Relaxed structures: HgAs2

In HgAs2, every Hg atom was replaced by Zn or Cd. Each began in the structure of HgAs2, and the atoms and the lattice relaxed within its symmetry.

HgAs2 (P-3m1), relaxed in LDA (CP2K):
{"group": "P-3m1", "cell": {"a": 3.708, "c": 5.417}, "sites": [["As", "2d", "1/3", "2/3", 0.3722], ["Hg", "1a", 0, 0, 0]]}

ZnAs2 (P-3m1), relaxed in PBEsol (our DFT code):
{"group": "P-3m1", "cell": {"a": 3.637, "c": 4.819}, "sites": [["As", "2d", "1/3", "2/3", 0.3383], ["Zn", "1a", 0, 0, 0]]}

CdAs2 (P-3m1), relaxed in PBEsol (our DFT code):
{"group": "P-3m1", "cell": {"a": 3.723, "c": 5.315}, "sites": [["As", "2d", "1/3", "2/3", 0.3636], ["Cd", "1a", 0, 0, 0]]}

ZnAs2 (P-3m1), held on the lattice of HgAs2, relaxed in PBEsol (our DFT code):
{"group": "P-3m1", "cell": {"a": 3.712, "c": 5.643}, "sites": [["As", "2d", "1/3", "2/3", 0.3714], ["Zn", "1a", 0, 0, 0]]}

ZnAs2 (P-3m1), held on the lattice of HgAs2, relaxed in LDA (CP2K):
{"group": "P-3m1", "cell": {"a": 3.722, "c": 5.413}, "sites": [["As", "2d", "1/3", "2/3", 0.364], ["Zn", "1a", 0, 0, 0]]}
